Relaxed structures: SiGe

Films of SiGe with (001) faces were cut to different thicknesses. Hydrogen caps every broken bond. Indices refer to the conventional cell of the ordered crystal (C2/m). On the cubic axes of the simpler crystal in which Si and Ge aren't told apart, (001) is of the type {311}. The in-plane lattice was held at the bulk's, and all atoms relaxed.

SiGe (C2/m), relaxed in PBEsol (GPAW):
{"group": "C2/m", "cell": {"a": 13.029, "b": 3.931, "c": 6.802, "beta": 100.11}, "sites": [["Ge", "4i", 0.0955, 0.5, 0.5287], ["Ge", "4i", 0.1592, 0, 0.7258], ["Si", "4i", 0.092, 0, 0.0342], ["Si", "4i", 0.1532, 0.5, 0.2119]]}

The (001) surface of SiGe (C2/m), 6.7 Å film, hydrogen-capped, relaxed in PBEsol (GPAW):
14
Lattice="3.9324 -0.0026 0 -1.9665 6.5174 0 0 0 22.0726" pbc="T T F"
H 1.964 2.049 6.723
H -0.004 6.067 7.04
Ge 1.963 0.912 7.791
H -0.004 4.281 8.377
Ge -0.003 1.215 9.166
Si -0.004 3.553 9.701
Si 1.963 4.167 10.86
Si 1.963 6.489 11.213
Si 1.964 0.588 12.372
Ge 1.963 2.926 12.907
H -0.003 6.378 13.696
Ge -0.004 3.229 14.282
H -0.003 4.591 15.033
H -0.004 2.092 15.35

The (001) surface of SiGe (C2/m), 13.4 Å film, hydrogen-capped, relaxed in PBEsol (GPAW):
22
Lattice="3.9324 -0.0026 0 -1.9665 6.5174 0 0 0 28.7738" pbc="T T F"
H 1.962 2.024 6.752
H -0.006 6.043 7.086
Ge 1.962 0.893 7.828
H -0.008 4.253 8.34
Ge -0.004 1.211 9.202
Si -0.005 3.559 9.683
Si 1.961 4.17 10.841
Si 1.962 6.486 11.256
Si 1.962 0.563 12.442
Ge 1.961 2.926 12.898
Ge -0.005 3.524 14.213
Ge -0.004 5.948 14.561
Ge -0.004 0.028 15.876
Si -0.005 2.391 16.332
Si 1.961 2.983 17.518
Si 1.962 5.299 17.933
Si -0.005 5.912 19.091
Ge 1.961 1.743 19.572
H -0.002 5.219 20.434
Ge -0.005 2.061 20.946
H -0.004 3.429 21.688
H -0.005 0.93 22.021

The (001) surface of SiGe (C2/m), 20.1 Å film, hydrogen-capped, relaxed in PBEsol (GPAW):
30
Lattice="3.9324 -0.0026 0 -1.9665 6.5174 0 0 0 35.475" pbc="T T F"
H 1.959 2.018 6.765
H -0.009 6.036 7.097
Ge 1.959 0.886 7.84
H -0.01 4.242 8.339
Ge -0.007 1.205 9.213
Si -0.008 3.555 9.685
Si 1.958 4.167 10.842
Si 1.959 6.48 11.267
Si 1.959 0.559 12.454
Ge 1.958 2.924 12.898
Ge -0.008 3.523 14.212
Ge -0.007 5.946 14.576
Ge -0.007 0.028 15.894
Si -0.007 2.395 16.329
Si 1.96 2.982 17.516
Si 1.96 5.3 17.959
Si -0.006 5.89 19.146
Ge 1.96 1.739 19.581
Ge -0.006 2.339 20.899
Ge -0.005 4.762 21.263
Ge 1.962 5.358 22.577
Si -0.005 1.208 23.021
Si 1.961 1.802 24.208
Si 1.961 4.116 24.633
Si -0.005 4.73 25.79
Ge 1.961 0.562 26.261
H -0.002 4.043 27.136
Ge -0.005 0.881 27.635
H -0.004 2.249 28.378
H 1.961 6.264 28.71
